Monoclinic BiSbTe2O7 from first principles

BiSbTe2O7 was built from Bi2Te2O7 (C2/m) by replacing 50% of the Bi by Sb in an ordered pattern.

VASP relaxed the cell in HSE06, with PBE PAW potentials (O, Sb_GW, Te_GW, Bi_d), a 520 eV cutoff, Gaussian smearing of 0.02 eV, 25% exact exchange screened at 0.2 1/Å, and energies, forces and stresses corrected to twice the k-points along each axis by r2SCAN's change. That geometry also served for G0W0@HSE06 (VASP).

Computing times, on virtual CPUs of a shared Intel Xeon server
Method | k-points | One run
HSE06 (VASP) | 3×3×3 | not given
r2SCAN (VASP) | 5×5×5 | not given
r2SCAN+D3(BJ) (GPAW) | 5×5×5 | 9.6 min on 8 CPUs
MVS (VASP) | 5×5×5 | not given
DD-r2SCANH (VASP) | 3×3×3 | not given
G0W0@HSE06 (VASP) | 2×2×2 | not given
evGW@r2SCAN (VASP) | 2×2×2 | not given
G0W0+BSE (VASP) | 5×5×5 | not given
One run is the wall time to compute the 11-atom cell from scratch, at fixed geometry with those k-points, plus any analysis of its bands, orbitals and charges, which differs between methods. One run of DD-r2SCANH (VASP) leaves out the run for its permittivity. Semilocal runs correct the energies, forces and stresses of HSE06 (VASP) for a coarse k-mesh, and a single run's time leaves them out. The time of a method with +BSE in its name includes its semilocal bands and screening, but not the run whose gap it borrows.

The G0W0@HSE06 gap is rough, as its basis and k-mesh aren't fully converged. Spin-orbit coupling is left out of the properties listed below, though the crystal holds Bi, Sb and Te. The HSE06 k-mesh is coarse, which can put its gap about 0.05 eV off.

The crystal is monoclinic (C2). Its primitive cell in extended XYZ format, in Å:
11
Lattice="4.0198 -3.9726 -0.1024 4.0198 3.9726 -0.1024 -0.9161 0 5.9783" pbc="T T T"
O 3.562 3.834 2.887
O 3.72 -0.062 1.161
O 3.404 -0.062 4.612
O 1.242 1.5 4.446
O 5.956 -1.376 1.006
O 5.881 1.5 1.327
O 1.167 -1.376 4.768
Te 1.443 -0.058 3.441
Te 5.68 -0.058 2.333
Sb 4.02 -1.618 -0.102
Bi 4.02 1.748 -0.102

Band gap (eV): HSE06 gives 3.68, G0W0@HSE06 gives 4.31
Formation energy (eV/atom): HSE06 gives −1.100
Volume per atom (Å³): HSE06 gives 17.29

In HSE06 the gap is indirect. evGW@r2SCAN tends to overestimate gaps. The self-consistent evGW@r2SCAN in the program VASP gives a band gap of 4.37 eV. The machine-learned potential MACE-MPA-0+D3(BJ) disagrees on the volume per atom, giving 15.80 Å³. PBEsol in the program VASP disagrees on the volume per atom, giving 15.81 Å³. Excitons were added by the Bethe-Salpeter equation (G0W0+BSE, in VASP), on r2SCAN bands moved rigidly to the gap of G0W0@HSE06. The equation's k-mesh and limited bands can put its refractive index 5% off, or 10% near the absorption edge. Too narrow a borrowed gap puts the excitons too low by as much, and an index too high. In G0W0+BSE, the mean refractive index at 589 nm is 2.21.

At 0 K, PBEsol in the program VASP finds it unstable, with imaginary vibration at the zone centre (down to 60i cm⁻¹).